Hexagonal AgCuGa2O4 from first principles

This crystal was modelled from AgCuAl2O4 (P-6m2; itself made from CuAlO2 by substitution) by replacing Al by Ga.

Method
Structure relaxed by PBEsol in the program Quantum ESPRESSO. Also run on that structure: SCAN (VASP). Relaxed separately: the machine-learned potential MACE-MPA-0 and LDA (VASP).

Computing times, on virtual CPUs of a shared server
Method | k-points | One run
PBEsol (Quantum ESPRESSO) | 15×15×3 | 3.3 min on 4 CPUs
LDA (VASP) | 15×15×3 | not given
SCAN (VASP) | 15×15×3 | not given
MACE-MPA-0 | n/a | under 1 s on 1 CPU
One run is the wall time to compute the 8-atom cell from scratch, at fixed geometry with those k-points, plus any analysis of its bands, orbitals and charges, which differs between methods.

Structure
The crystal is hexagonal (P-6m2). Its primitive cell in extended XYZ format, in Å:
8
Lattice="2.9818 0 0 -1.4909 2.5823 0 0 0 11.8987" pbc="T T T"
O 0 1.722 2.086
O 1.491 0.861 7.793
O 0 1.722 9.813
O 1.491 0.861 4.106
Ga 0 0 8.806
Ga 0 0 3.093
Cu 1.491 0.861 5.949
Ag 0 1.722 0

Ga has 6 O at 1.99 to 2.00 Å.

Properties
Property | Method and value
Band gap (eV) | PBEsol gives 0.37, SCAN gives 0.61, LDA gives 0.67
Formation energy (eV/atom) | PBEsol gives −1.342, MACE-MPA-0 gives −1.421, LDA gives −1.599
Volume per atom (Å³) | PBEsol gives 11.45, MACE-MPA-0 gives 12.01, LDA gives 11.08
Bulk modulus (GPa) | MACE-MPA-0 gives 134
Harmonic-mean electron mass (m_e) | PBEsol gives 0.426, SCAN gives 0.443, LDA gives 0.453

In PBEsol the gap is indirect; the valence edge is mainly Cu d.

Stability
At 0 K, MACE-MPA-0 finds no imaginary vibration in a supercell of 32 atoms.